Crystal record: TiNb2Co9 (Cmmm)

TiNb2Co9 was built from TiTa2Co9 (Cmmm; itself made from TaCo3 by substitution) by replacing Ta by Nb.

How was it computed?
PBE: plane-wave DFT (VASP), gave the structure
PET-OMat-S: machine-learned potential, relaxed for itself
PBEsol: plane-wave DFT (GPAW), at the PBE geometry
WC: all-electron DFT with the Wu-Cohen GGA (FLEUR), at the PBE geometry

Computing times, on virtual CPUs of a shared server
Method | k-points | One run
PBE (VASP) | 7×7×9 | not given
PBEsol (GPAW) | 7×7×9 | 33 min on 8 CPUs
WC (FLEUR) | 7×7×9 | not given
PET-OMat-S | n/a | under 1 s on 1 CPU
One run is the wall time to compute the 12-atom cell from scratch, at fixed geometry with those k-points, plus any analysis of its bands, orbitals and charges, which differs between methods.

The density of states is a broadened average over interpolated bands, and can be 20% or more from the value at the Fermi level itself. The spins were started parallel, and another order may lie lower.

Where are the atoms?
{"space_group": "Cmmm (No. 65)", "abc_angstrom": [5.121, 15.357, 3.62], "angles": [90, 90, 90], "sites": [["Ti", "2a", 0, 0, 0], ["Co", "2b", 0, 0.5, 0], ["Co", "8q", 0.2469, 0.082, 0.5], ["Co", "4i", 0, 0.1658, 0], ["Co", "4f", 0.25, 0.25, 0.5], ["Nb", "4i", 0, 0.3338, 0]]}

What does the calculation predict?
Property | Method and value
Formation energy (eV/atom) | PBE gives −0.199, PET-OMat-S gives −0.190
Spin moment per atom (μB) | PBE gives 0.36, PBEsol gives 0.00, WC gives 0.00
Volume per atom (Å³) | PBE gives 11.86, PET-OMat-S gives 11.87
Bulk modulus (GPa) | PET-OMat-S gives 203
Density of states within 0.4 eV of E_F (states/eV per atom) | PBE gives 1.11, PBEsol gives 1.22, WC gives 1.20

It has no band gap in PBE, and the states at the Fermi level are mainly Co d.

What is known of its stability?
At 0 K, PET-OMat-S finds no imaginary vibration in a supercell of 24 atoms.